Computed properties of NbFeRuGa (F-43m)

This crystal was derived from NbFeCoGa (F-43m) by replacing Co by Ru.

The geometry is from r2SCAN (our DFT code, 500 eV cutoff) under symmetry constraints. Values from the hybrid HSE06 (our DFT code), PBEsol (our DFT code) and the machine-learned potential MACE-MPA-0 follow a separate relaxation.

Computing times, on virtual CPUs of a shared AMD EPYC server
Method | k-points | One run
r2SCAN (our DFT code) | 10×10×10 | 25 s on 1 CPU
r2SCAN (VASP) | 10×10×10 | not given
PBEsol (our DFT code) | 10×10×10 | 16 s on 1 CPU
r2SCAN+SOC (VASP) | 10×10×10 | not given
MS2 (VASP) | 10×10×10 | not given
HSE06 (our DFT code) | 8×8×8 | 46 s on 2 CPUs
HSE12s (our DFT code) | 8×8×8 | 54 s on 2 CPUs
RPA@PBEsol (VASP) | n/a | not given
MACE-MPA-0 | n/a | under 1 s on 1 CPU
PBEsol+DMFT (w2dynamics) | 18×18×18 | not given
One run is the wall time to compute the 4-atom cell from scratch, at fixed geometry with those k-points, plus any analysis of its bands, orbitals and charges, which differs between methods. The RPA's time for a cell covers about twenty starts of its program, on the primitive cell and several k-meshes, which count as one run. DMFT's k-points and times are for primitive cells, which can have fewer atoms, and one run covers its bands and all the iterations of its loop.

The properties listed below are for a state with no moment on Fe. The density of states is a broadened average over interpolated bands, and can be 20% or more from the value at the Fermi level itself.

The crystal is cubic (F-43m). Its primitive cell in JSON:
{"lattice_angstrom": [[0.0, 3.016, 3.016], [3.016, 0.0, 3.016], [3.016, 3.016, 0.0]], "species": ["Fe", "Ru", "Ga", "Nb"], "fractional": [[0.75, 0.75, 0.75], [0.25, 0.25, 0.25], [0.5, 0.5, 0.5], [0.0, 0.0, 0.0]]}

At 0 K, r2SCAN finds no imaginary vibration at the zone centre. The RPA's numerical error is about 5 meV per atom in a crystal with a clear gap and 15 in one without (40 in a magnetic metal), or at times three times that, so it doesn't resolve smaller differences. Its formation energies count from magnetic elements whose own energies can be 0.1 to 0.2 eV per atom off. In RPA@PBEsol (VASP), at the r2SCAN geometry and so with some strain energy, this crystal's formation energy from the elements is −0.397 eV/atom.

Property | Method and value
Band gap (eV) | r2SCAN gives 0.15, HSE06 gives 0.84, PBEsol gives 0.00
Formation energy (eV/atom) | r2SCAN gives −0.312, HSE06 gives −0.300, PBEsol gives −0.388, MACE-MPA-0 gives −0.337
Volume per atom (Å³) | r2SCAN gives 13.72, HSE06 gives 13.63, PBEsol gives 13.52, MACE-MPA-0 gives 14.17
Bulk modulus (GPa) | HSE06 gives 243, PBEsol gives 243, MACE-MPA-0 gives 250
Density of states at E_F (states/eV per atom) | PBEsol gives 0.11
Shear modulus (GPa) | HSE06 gives 141, PBEsol gives 112, MACE-MPA-0 gives 113
Debye temperature from elasticity (K) | HSE06 gives 527, PBEsol gives 471, MACE-MPA-0 gives 478

The hybrid HSE12s in our DFT code disagrees on the band gap, giving 1.10 eV. Dynamical mean-field theory (PBEsol+DMFT in w2dynamics; U = 6.6 eV and J = 0.82 eV on Fe d; U = 4.7 eV and J = 0.62 eV on Ru d) describes the paramagnet at 600 K. Such results depend on U and J. The paramagnet is a Fermi liquid. It has a mass enhancement of 1.3 and no large unscreened d moment.